Trigonal Ca4Zn2Al from first principles

The starting structure is a calculated one from the Alexandria database (agm006013050).

VASP relaxed the cell in r2SCAN, with PBE PAW potentials (Al, Ca_sv, Zn), a 450 eV cutoff, Gaussian smearing of 0.1 eV. That geometry also served for the hybrid HSE06 (VASP). A copy was also relaxed with PBEsol (VASP) and the machine-learned potential PET-MAD-S 1.6.

Computing times, on virtual CPUs of a shared Intel Xeon server
Method | k-points | One run
r2SCAN (VASP) | 8×8×8 | not given
r2SCAN (GPAW) | 8×8×8 | 30 min on 8 CPUs
PBEsol (VASP) | 8×8×8 | not given
rMS-RPBEl (VASP) | 8×8×8 | not given
HSE06 (VASP) | 8×8×8 | not given
PET-MAD-S 1.6 | n/a | under 1 s on 1 CPU
One run is the wall time to compute the 7-atom cell from scratch, at fixed geometry with those k-points, plus any analysis of its bands, orbitals and charges, which differs between methods. HSE06 (VASP) takes its exact exchange from every second k-point along each axis.

HSE06 tends to make a metal's bands too wide and its moments too large, so a GGA is often nearer to measurement. The density of states is a broadened average over interpolated bands, and can be 20% or more from the value at the Fermi level itself.

Property | Method and value
Formation energy (eV/atom) | r2SCAN gives −0.161, PBEsol gives −0.145, PET-MAD-S 1.6 gives −0.185
Volume per atom (Å³) | r2SCAN gives 27.98, PBEsol gives 27.01, PET-MAD-S 1.6 gives 28.22
Bulk modulus (GPa) | PET-MAD-S 1.6 gives 29
Density of states at E_F (states/eV per atom) | r2SCAN gives 0.71, HSE06 gives 0.55, PBEsol gives 0.73
Shear modulus (GPa) | PET-MAD-S 1.6 gives 21
Debye temperature from elasticity (K) | PET-MAD-S 1.6 gives 300
Highest phonon at Γ (cm⁻¹) | PBEsol gives 227, PET-MAD-S 1.6 gives 223

It has no band gap in r2SCAN, and the states at the Fermi level are mainly Ca d and Zn p. It has none in HSE06 either.

At 0 K, PBEsol finds no imaginary vibration at the zone centre.

The crystal is trigonal (R-3m). Its primitive cell in POSCAR format:
Ca4Zn2Al
1.0
2.5853 -4.4778 0
2.5853 4.4778 0
0 -2.9852 8.4592
Al Ca Zn
1 4 2
Direct
0 0 0
0.8735 0.1265 0.3794
0.1265 0.8735 0.6206
0.6217 0.3783 0.135
0.3783 0.6217 0.865
0.7452 0.2548 0.7644
0.2548 0.7452 0.2356